Relaxed structures: Sr3MgPtO6

A uniaxial stress strained Sr3MgPtO6 along [1-100]. Positive strain is tensile. The atoms and the rest of the lattice relaxed, so that the only stress is the imposed one.

Sr3MgPtO6 (R-3c), relaxed in PBE (VASP):
{"group": "R-3c", "cell": {"a": 9.729, "c": 11.232}, "sites": [["Mg", "6a", 0, 0, 0.25], ["O", "36f", 0.0211, 0.1723, 0.3841], ["Pt", "6b", 0, 0, 0], ["Sr", "18e", 0, 0.3647, 0.25]]}

Sr3MgPtO6 (R-3c), -0.8% uniaxial strain along [1-100], relaxed in PBE (VASP):
{"group": "C2/c", "cell": {"a": 9.336, "b": 9.757, "c": 6.72, "beta": 92.66}, "sites": [["Mg", "4e", 0, 0.2505, 0.25], ["O", "8f", 0.0581, 0.3468, 0.535], ["O", "8f", 0.1235, 0.089, 0.4044], ["O", "8f", 0.2212, 0.3154, 0.2112], ["Pt", "4d", 0.25, 0.25, 0.5], ["Sr", "4e", 0, 0.1146, 0.75], ["Sr", "8f", 0.1826, 0.4323, 0.885]]}

Sr3MgPtO6 (R-3c), -1.6% uniaxial strain along [1-100], relaxed in PBE (VASP):
{"group": "C2/c", "cell": {"a": 9.312, "b": 9.785, "c": 6.69, "beta": 92.12}, "sites": [["Mg", "4e", 0, 0.2511, 0.25], ["O", "8f", 0.0578, 0.347, 0.5348], ["O", "8f", 0.1234, 0.0897, 0.4037], ["O", "8f", 0.2222, 0.3158, 0.2106], ["Pt", "4d", 0.25, 0.25, 0.5], ["Sr", "4e", 0, 0.1145, 0.75], ["Sr", "8f", 0.1827, 0.4323, 0.8848]]}

Sr3MgPtO6 (R-3c), -2.4% uniaxial strain along [1-100], relaxed in PBE (VASP):
{"group": "C2/c", "cell": {"a": 9.289, "b": 9.814, "c": 6.66, "beta": 91.58}, "sites": [["Mg", "4e", 0, 0.2515, 0.25], ["O", "8f", 0.0575, 0.3472, 0.5345], ["O", "8f", 0.1232, 0.0905, 0.4029], ["O", "8f", 0.2232, 0.3161, 0.21], ["Pt", "4d", 0.25, 0.25, 0.5], ["Sr", "4e", 0, 0.1145, 0.75], ["Sr", "8f", 0.1829, 0.4323, 0.8847]]}

Sr3MgPtO6 (R-3c), -2.4% uniaxial strain along [1-100], other dimensions held, relaxed in PBE (VASP):
{"group": "C2/c", "cell": {"a": 9.281, "b": 9.729, "c": 6.639, "beta": 91.88}, "sites": [["Mg", "4e", 0, 0.2511, 0.25], ["O", "8f", 0.0574, 0.3474, 0.5349], ["O", "8f", 0.123, 0.0894, 0.4034], ["O", "8f", 0.2223, 0.3159, 0.2094], ["Pt", "4d", 0.25, 0.25, 0.5], ["Sr", "4e", 0, 0.1151, 0.75], ["Sr", "8f", 0.183, 0.4327, 0.8841]]}
